Relaxed structures: MnFePtNi

Superlattices of MnFePtNi and MnCoPtNi were built with (001) interfaces. Each has n planes of Fe and then n of Co, and n was varied. Each stands free: its atoms and lattice relaxed, so the two kinds of layer share one in-plane lattice. The two pure crystals are given unstrained, in the same structure.

MnFePtNi (P4mm), spin-polarized, relaxed in PBEsol (VASP):
{"group": "P4mm", "cell": {"a": 2.676, "c": 7.016}, "sites": [["Fe", "1a", 0, 0, 0.5183], ["Mn", "1a", 0, 0, 0.9812], ["Ni", "1b", 0.5, 0.5, 0.7461], ["Pt", "1b", 0.5, 0.5, 0.2545]]}

Mn2FeCoPt2Ni2 (P4mm), 2 + 2 superlattice, spin-polarized, relaxed in PBEsol (VASP):
{"group": "P4mm", "cell": {"a": 2.666, "c": 28.043}, "sites": [["Co", "1a", 0, 0, 0.1303], ["Co", "1a", 0, 0, 0.3791], ["Fe", "1a", 0, 0, 0.629], ["Fe", "1a", 0, 0, 0.8801], ["Mn", "1a", 0, 0, 0.2455], ["Mn", "1a", 0, 0, 0.4943], ["Mn", "1a", 0, 0, 0.7453], ["Mn", "1a", 0, 0, 0.9965], ["Ni", "1b", 0.5, 0.5, 0.1856], ["Ni", "1b", 0.5, 0.5, 0.4345], ["Ni", "1b", 0.5, 0.5, 0.6862], ["Ni", "1b", 0.5, 0.5, 0.9372], ["Pt", "1b", 0.5, 0.5, 0.0655], ["Pt", "1b", 0.5, 0.5, 0.3143], ["Pt", "1b", 0.5, 0.5, 0.5628], ["Pt", "1b", 0.5, 0.5, 0.8139]]}
